Relaxed structures: Ta2WMoP4

In Ta2WMoP4, every Mo atom was replaced by V, Nb or Re. Each began in the structure of Ta2WMoP4, and the atoms and the lattice relaxed within its symmetry.

Ta2WMoP4 (P-6m2), relaxed in vdW-DF2 (VASP):
{"group": "P-6m2", "cell": {"a": 3.374, "c": 13.274}, "sites": [["Mo", "1a", 0, 0, 0], ["P", "2h", "1/3", "2/3", 0.1224], ["P", "2h", "1/3", "2/3", 0.378], ["Ta", "2g", 0, 0, 0.2496], ["W", "1b", 0, 0, 0.5]]}

Ta2WVP4 (P-6m2), relaxed in PBEsol (our DFT code):
{"group": "P-6m2", "cell": {"a": 3.225, "c": 12.914}, "sites": [["P", "2h", "1/3", "2/3", 0.1156], ["P", "2h", "1/3", "2/3", 0.3764], ["Ta", "2g", 0, 0, 0.2466], ["V", "1a", 0, 0, 0], ["W", "1b", 0, 0, 0.5]]}

Ta2WVP4 (P-6m2), relaxed in vdW-DF2 (VASP):
{"group": "P-6m2", "cell": {"a": 3.36, "c": 13.162}, "sites": [["P", "2h", "1/3", "2/3", 0.1168], ["P", "2h", "1/3", "2/3", 0.3768], ["Ta", "2g", 0, 0, 0.2467], ["V", "1a", 0, 0, 0], ["W", "1b", 0, 0, 0.5]]}

Ta2WNbP4 (P-6m2), relaxed in r2SCAN (our DFT code):
{"group": "P-6m2", "cell": {"a": 3.301, "c": 13.124}, "sites": [["Nb", "1a", 0, 0, 0], ["P", "2h", "1/3", "2/3", 0.1274], ["P", "2h", "1/3", "2/3", 0.38], ["Ta", "2g", 0, 0, 0.2537], ["W", "1b", 0, 0, 0.5]]}

Ta2WNbP4 (P-6m2), relaxed in PBEsol (our DFT code):
{"group": "P-6m2", "cell": {"a": 3.267, "c": 13.125}, "sites": [["Nb", "1a", 0, 0, 0], ["P", "2h", "1/3", "2/3", 0.1268], ["P", "2h", "1/3", "2/3", 0.3796], ["Ta", "2g", 0, 0, 0.2535], ["W", "1b", 0, 0, 0.5]]}

Ta2WNbP4 (P-6m2), relaxed in vdW-DF2 (VASP):
{"group": "P-6m2", "cell": {"a": 3.397, "c": 13.384}, "sites": [["Nb", "1a", 0, 0, 0], ["P", "2h", "1/3", "2/3", 0.1272], ["P", "2h", "1/3", "2/3", 0.3797], ["Ta", "2g", 0, 0, 0.2533], ["W", "1b", 0, 0, 0.5]]}

Ta2WReP4 (P-6m2), relaxed in PBEsol (our DFT code):
{"group": "P-6m2", "cell": {"a": 3.248, "c": 12.868}, "sites": [["P", "2h", "1/3", "2/3", 0.1195], ["P", "2h", "1/3", "2/3", 0.3768], ["Re", "1a", 0, 0, 0], ["Ta", "2g", 0, 0, 0.2467], ["W", "1b", 0, 0, 0.5]]}
